Tetragonal Ag3Hg2In3Se8 from first principles

This crystal was built from Ag3Hg2In3Te8 (P-4) by replacing Te by Se.

Method
Our DFT code relaxed the cell in r2SCAN, with our DFT code's soft PAW datasets, plane waves to 500 eV, Gaussian smearing of 0.02 eV. A copy was also relaxed with the hybrid HSE06 (our DFT code), PBEsol (our DFT code) and the machine-learned potential PET-MAD-S 1.6.

Computing times, on virtual CPUs of a shared AMD EPYC server
Method | k-points | One run
r2SCAN (our DFT code) | 4×4×2 | 1.9 min on 1 CPU
r2SCAN (VASP) | 4×4×2 | not given
PBEsol (our DFT code) | 4×4×2 | 68 s on 1 CPU
r2SCAN+D4 (our DFT code) | 4×4×2 | 65 s on 1 CPU
rMS-RPBEl (VASP) | 4×4×2 | not given
HSE06 (our DFT code) | 3×3×2 | 70 s on 4 CPUs
HISS (our DFT code) | 3×3×2 | 77 s on 4 CPUs
PET-MAD-S 1.6 | n/a | under 1 s on 1 CPU
One run is the wall time to compute the 16-atom cell from scratch, at fixed geometry with those k-points, plus any analysis of its bands, orbitals and charges, which differs between methods. Semilocal runs correct the energies, forces and stresses of HSE06 (our DFT code) and HISS (our DFT code) for a coarse k-mesh, and a single run's time leaves them out.

Spin-orbit coupling is left out of the properties listed below, though the crystal holds Hg. The HSE06 k-mesh is coarse, which can put its gap about 0.1 eV off.

Structure
Tetragonal, P-4 (No. 81), with a = 6.156 Å, c = 12.001 Å
Ag 1a (0, 0, 0), 2g (0, 1/2, 0.2434)
In 1c (1/2, 1/2, 0), 2g (1/2, 0, 0.2489)
Se 4h (0.257, 0.247, 0.1231), 4h (0.248, 0.250, 0.6304)
Hg 1b (0, 0, 1/2), 1d (1/2, 1/2, 1/2)

In has 4 Se at 2.61 Å; Ag has 4 Se at 2.65 to 2.66 Å; Hg has 4 Se at 2.67 to 2.69 Å.

Properties
Property | r2SCAN | HSE06 | PBEsol | PET-MAD-S 1.6
Band gap (eV) | 0.09 | 0.62 | 0.00 | n/a
Formation energy (eV/atom) | −0.462 | −0.491 | −0.328 | −0.457
Volume per atom (Å³) | 28.43 | 28.56 | 27.67 | 28.41
Harmonic-mean electron mass (m_e) | n/a | 0.067 | n/a | n/a
Harmonic-mean hole mass (m_e) | n/a | 0.18 | n/a | n/a

The r2SCAN gap is so narrow that the bands may be crossed or inverted. The hybrid HISS in our DFT code disagrees on the band gap, giving 1.03 eV.

Stability
At 0 K, PET-MAD-S 1.6 finds no imaginary vibration in a supercell of 64 atoms.